Computed properties of AgPtCuAl (P4/mmm)

This crystal was modelled from Pt2CuAl (P4/mmm) by making a 1 + 1 superlattice of Pt and Ag (001) planes.

Quantum ESPRESSO relaxed the cell in LDA, with GBRV 1.5 ultrasoft LDA pseudopotentials, cutoffs of 50 Ry for the orbitals and 400 Ry for the density, and Gaussian smearing of 0.1 eV. A copy was also relaxed with the machine-learned potential PET-OMAD-S.

Computing times, on virtual CPUs of a shared server
Method | k-points | One run
LDA (Quantum ESPRESSO) | 10×10×6 | 1.9 min on 8 CPUs
r2SCAN (VASP) | 10×10×6 | not given
PET-OMAD-S | n/a | under 1 s on 1 CPU
One run is the wall time to compute the 8-atom cell from scratch, at fixed geometry with those k-points, plus any analysis of its bands, orbitals and charges, which differs between methods.

The density of states is a broadened average over interpolated bands, and can be 20% or more from the value at the Fermi level itself.

The crystal is tetragonal (P4/mmm). Its primitive cell in extended XYZ format, in Å:
8
Lattice="3.888 0 0 0 3.888 0 0 0 7.3227" pbc="T T T"
Al 0 0 7.183
Al 0 0 3.801
Cu 1.944 1.944 7.288
Cu 1.944 1.944 3.697
Ag 0 1.944 1.831
Ag 1.944 0 1.831
Pt 0 1.944 5.492
Pt 1.944 0 5.492

At 0 K, PET-OMAD-S finds a vibration that is very soft or unstable.

Property | LDA | PET-OMAD-S
Formation energy (eV/atom) | −0.405 | −0.399
Volume per atom (Å³) | 13.84 | 14.25
Bulk modulus (GPa) | n/a | 146
Density of states within 0.4 eV of E_F (states/eV per atom) | 0.29 | n/a

It has no band gap in LDA.